Relaxed structures: WMo2Se6

In WMo2Se6, one Se atom in 18 (site 4 of 6) was replaced by S or As. All runs used one cell of 27 atoms, in which the atoms and the lattice relaxed.

S substituting for Se (site 4 of 6) in WMo2Se6 (Cm), 1 in 18, relaxed in PBE+D3(BJ) (GPAW):
27
Lattice="6.3957 -4.9106 0.061 -6.3957 -4.9106 -0.061 -1.1773 4.9106 -8.4262" pbc="T T T"
Se -5.777 -1.629 -7.774
Se 0.619 -3.282 -7.713
Se 0.617 0 -7.727
Se -2.695 -3.275 -7.264
Se -2.703 0 -7.255
Se 3.7 -1.636 -7.203
Mo -0.911 -1.637 -6.562
Mo -0.911 1.637 -6.562
Mo -0.914 -4.911 -6.536
Se -5.385 -3.257 -4.976
S 0.845 -4.911 -4.885
Se 1.011 -1.653 -4.915
Se -2.31 -1.631 -4.453
Se -2.35 -4.911 -4.448
Se 4.085 -3.279 -4.392
W -0.529 -6.528 -3.751
W -0.529 -3.293 -3.751
W -0.51 0 -3.74
Se -4.981 -4.911 -2.163
Se 1.402 -6.539 -2.114
Se 1.402 -3.282 -2.114
Se -1.916 -6.551 -1.637
Se 4.486 -4.911 -1.578
Se -1.916 -3.27 -1.637
Mo -0.119 -8.185 -0.937
Mo -0.13 -4.911 -0.933
Mo -0.119 -1.636 -0.937

As substituting for Se (site 4 of 6) in WMo2Se6 (Cm), 1 in 18, relaxed in PBE+D3(BJ) (GPAW):
27
Lattice="6.2823 -4.9427 0.0838 -6.2823 -4.9427 -0.0838 -1.186 4.9427 -8.474" pbc="T T T"
Se 0.585 -3.297 -7.756
Se -5.697 -1.645 -7.84
Se 0.592 0 -7.762
Se -2.7 -3.289 -7.304
Se -2.708 0 -7.3
Se 3.582 -1.654 -7.221
Mo -0.928 -4.943 -6.594
Mo -0.929 -1.638 -6.597
Mo -0.929 1.638 -6.597
Se -5.298 -3.291 -5.023
As 1.019 -4.943 -4.948
Se 0.984 -1.652 -4.939
Se -2.307 -4.943 -4.48
Se -2.313 -1.642 -4.484
Se 3.97 -3.3 -4.4
W -0.527 -6.583 -3.766
W -0.527 -3.302 -3.766
W -0.537 0 -3.763
Se -4.904 -4.943 -2.192
Se 1.383 -6.588 -2.116
Se 1.383 -3.298 -2.116
Se -1.908 -6.585 -1.646
Se 4.368 -4.943 -1.564
Se -1.908 -3.3 -1.646
Mo -0.137 -8.237 -0.938
Mo -0.131 -4.943 -0.933
Mo -0.137 -1.649 -0.938
